Relaxed structures: MgCdZn2Te4

In MgCdZn2Te4, one Zn atom in 8 was replaced by Al, Cu or Hg. All runs used one cell of 32 atoms, in which the atoms and the lattice relaxed.

Al substituting for Zn in MgCdZn2Te4 (Amm2), 1 in 8, relaxed in r2SCAN:
32
Lattice="9.0157 0 0 -4.5079 -8.896 0.0004 0 0.0006 -12.6904" pbc="T T T"
Zn 2.254 -2.215 -12.687
Zn 6.762 -2.209 -12.684
Te -2.254 -8.891 -11.194
Te 2.254 -8.886 -11.186
Te -2.254 -4.449 -11.223
Te 2.254 -4.445 -11.218
Mg -0.002 -8.883 -9.546
Mg 4.51 -8.883 -9.546
Cd -0.003 -4.476 -9.529
Cd 4.511 -4.476 -9.529
Te 0 -6.705 -7.805
Te 4.508 -6.705 -7.805
Te 0.06 -2.202 -7.816
Te 4.448 -2.202 -7.816
Al 6.762 -2.219 -6.462
Zn -2.254 -6.674 -6.361
Zn 2.254 -6.664 -6.358
Zn 2.254 -2.232 -6.317
Te -2.254 -8.88 -4.865
Te 6.762 -4.414 -4.858
Te 6.762 -0.03 -4.878
Te 2.254 -4.465 -4.833
Mg 0.015 -4.436 -3.176
Mg 4.493 -4.436 -3.176
Cd 0.021 -0.008 -3.147
Cd 4.487 -0.008 -3.147
Te 0.002 -6.637 -1.472
Te 4.506 -6.637 -1.472
Te 0 -2.253 -1.454
Te 4.507 -2.253 -1.454
Zn -2.254 -6.679 -0.016
Zn 2.254 -6.671 -0.01

Al substituting for Zn in MgCdZn2Te4 (Amm2), 1 in 8, relaxed in PBEsol:
32
Lattice="8.9415 0 0 -4.4708 -8.821 -0.0021 0 -0.0029 -12.6158" pbc="T T T"
Zn 2.235 -2.203 -12.613
Zn 6.706 -2.198 -12.609
Te -2.235 -4.417 -11.153
Te 2.235 -4.413 -11.152
Te -2.235 -8.818 -11.147
Te 2.235 -8.814 -11.139
Mg -0.002 -8.808 -9.497
Mg 4.473 -8.808 -9.497
Cd -0.002 -4.443 -9.476
Cd 4.472 -4.443 -9.476
Te 0 -6.646 -7.755
Te 4.47 -6.646 -7.755
Te 0.077 -2.193 -7.776
Te 4.394 -2.193 -7.776
Al 6.706 -2.195 -6.433
Zn -2.235 -6.619 -6.325
Zn 2.235 -6.615 -6.324
Zn 2.235 -2.211 -6.261
Te -2.235 -8.805 -4.83
Te 2.235 -4.433 -4.817
Te 6.706 -4.384 -4.841
Te 6.706 -0.021 -4.836
Mg 0.013 -4.399 -3.16
Mg 4.457 -4.399 -3.16
Cd 0.019 -0.008 -3.125
Cd 4.452 -0.008 -3.125
Te 0.001 -6.587 -1.46
Te 4.47 -6.587 -1.46
Te 0 -2.229 -1.438
Te 4.471 -2.229 -1.438
Zn -2.235 -6.619 -0.019
Zn 2.235 -6.612 -0.016

Cu substituting for Zn in MgCdZn2Te4 (Amm2), 1 in 8, relaxed in r2SCAN:
32
Lattice="8.8044 0 0 -4.4022 -8.8803 0.0021 0 0.0031 -12.7705" pbc="T T T"
Zn -2.201 -6.669 -12.762
Zn 2.201 -6.664 -12.759
Zn 6.603 -2.215 -12.766
Te -2.201 -4.44 -11.295
Te 2.201 -4.433 -11.296
Te 2.201 -0.003 -11.28
Te 6.603 -0.001 -11.276
Mg 0.001 -0.013 -9.574
Mg 4.401 -0.013 -9.574
Cd 0.002 -4.411 -9.528
Cd 4.401 -4.411 -9.528
Te -0.001 -6.688 -7.871
Te 4.403 -6.688 -7.871
Te -0.049 -2.183 -7.835
Te 4.451 -2.183 -7.835
Zn 2.201 -6.666 -6.366
Zn -2.201 -6.627 -6.36
Zn 2.201 -2.231 -6.396
Cu 6.603 -2.22 -6.369
Te 6.603 -0.047 -4.975
Te 2.201 -4.438 -4.897
Te 6.603 -4.402 -4.936
Te 2.201 -0.005 -4.924
Cd 0.03 -8.875 -3.182
Cd 4.372 -8.875 -3.182
Mg -0.028 -4.446 -3.228
Mg 4.43 -4.446 -3.228
Te 0.002 -6.628 -1.487
Te 4.4 -6.628 -1.487
Te -0.003 -2.253 -1.499
Te 4.406 -2.253 -1.499
Zn 2.201 -2.215 -0.004

Cu substituting for Zn in MgCdZn2Te4 (Amm2), 1 in 8, relaxed in PBEsol:
32
Lattice="8.7235 0 0 -4.3618 -8.8037 0.0029 0 0.0042 -12.6872" pbc="T T T"
Zn -2.181 -6.606 -12.676
Zn 2.181 -6.602 -12.671
Zn 6.543 -2.197 -12.682
Te -2.181 -4.399 -11.214
Te 2.181 -4.392 -11.216
Te 2.181 -0.003 -11.22
Te 6.543 0 -11.215
Cd 0.002 -4.369 -9.462
Cd 4.359 -4.369 -9.462
Mg 0.003 -0.018 -9.509
Mg 4.359 -0.018 -9.509
Te -0.001 -6.624 -7.816
Te 4.362 -6.624 -7.816
Te -0.059 -2.17 -7.771
Te 4.421 -2.17 -7.771
Zn 2.181 -2.208 -6.36
Zn -2.181 -6.574 -6.318
Zn 2.181 -6.614 -6.321
Cu 6.543 -2.197 -6.323
Te 2.181 -4.399 -4.88
Te 6.543 -4.352 -4.928
Te 6.543 -0.054 -4.944
Te 2.181 -0.004 -4.89
Cd 0.031 -8.797 -3.161
Cd 4.33 -8.797 -3.161
Mg -0.031 -4.409 -3.21
Mg 4.393 -4.409 -3.21
Te 0.002 -6.576 -1.472
Te 4.36 -6.576 -1.472
Te -0.004 -2.228 -1.488
Te 4.366 -2.228 -1.488
Zn 2.181 -2.2 -0.006

Hg substituting for Zn in MgCdZn2Te4 (Amm2), 1 in 8, relaxed in r2SCAN:
32
Lattice="8.9435 0 0 -4.4718 -8.9321 -0.0046 0 -0.0067 -12.7705" pbc="T T T"
Zn -2.236 -6.687 -12.769
Te -2.236 -8.924 -11.309
Te 2.236 -4.489 -11.332
Te 6.708 -4.465 -11.293
Te 6.708 -0.014 -11.272
Mg -4.458 -8.91 -9.626
Mg -0.014 -8.91 -9.626
Cd 0.016 -4.502 -9.593
Cd 4.456 -4.502 -9.593
Te 0.107 -2.209 -7.966
Te 4.365 -2.209 -7.966
Te 0.002 -6.736 -7.869
Te 4.47 -6.736 -7.869
Zn -2.236 -6.747 -6.392
Zn 2.236 -6.651 -6.389
Zn 2.236 -2.242 -6.394
Hg 6.708 -2.239 -6.372
Te 2.236 -4.44 -4.89
Te 2.236 -0.033 -4.911
Te 2.236 -8.797 -4.824
Te -2.236 -4.613 -4.803
Cd -4.442 -8.916 -3.154
Cd -0.029 -8.916 -3.154
Mg 0.022 -4.477 -3.187
Mg 4.45 -4.477 -3.187
Te -0.001 -6.665 -1.462
Te 4.473 -6.665 -1.462
Te -0.003 -2.262 -1.483
Te 4.474 -2.262 -1.483
Zn 2.236 -6.725 -0.004
Zn 2.236 -2.229 -0.009
Zn 6.708 -2.229 0

Hg substituting for Zn in MgCdZn2Te4 (Amm2), 1 in 8, relaxed in PBEsol:
32
Lattice="8.8728 0 0 -4.4364 -8.8562 -0.0076 0 -0.0109 -12.6821" pbc="T T T"
Zn -2.218 -6.633 -12.683
Zn 6.655 -2.225 -12.683
Te 2.218 -4.457 -11.251
Te -2.218 -8.855 -11.246
Te 6.655 -4.432 -11.211
Te 6.655 -0.02 -11.207
Mg -0.013 -8.836 -9.563
Mg 4.45 -8.836 -9.563
Cd 0.017 -4.467 -9.528
Cd 4.42 -4.467 -9.528
Te 0.105 -2.2 -7.907
Te 4.332 -2.2 -7.907
Te 0.002 -6.676 -7.81
Te 4.434 -6.676 -7.81
Zn -2.218 -6.693 -6.352
Zn 2.218 -6.601 -6.346
Zn 2.218 -2.222 -6.349
Hg 6.655 -2.216 -6.331
Te 2.218 -4.406 -4.87
Te 2.218 -0.034 -4.871
Te 2.218 -8.728 -4.789
Te -2.218 -4.572 -4.786
Mg 0.022 -4.437 -3.169
Mg 4.414 -4.437 -3.169
Cd -4.407 -8.84 -3.134
Cd -0.029 -8.84 -3.134
Te -0.002 -6.614 -1.45
Te 4.439 -6.614 -1.45
Te -0.003 -2.236 -1.468
Te 4.439 -2.236 -1.468
Zn 2.218 -6.668 -0.008
Zn 2.218 -2.214 -0.009
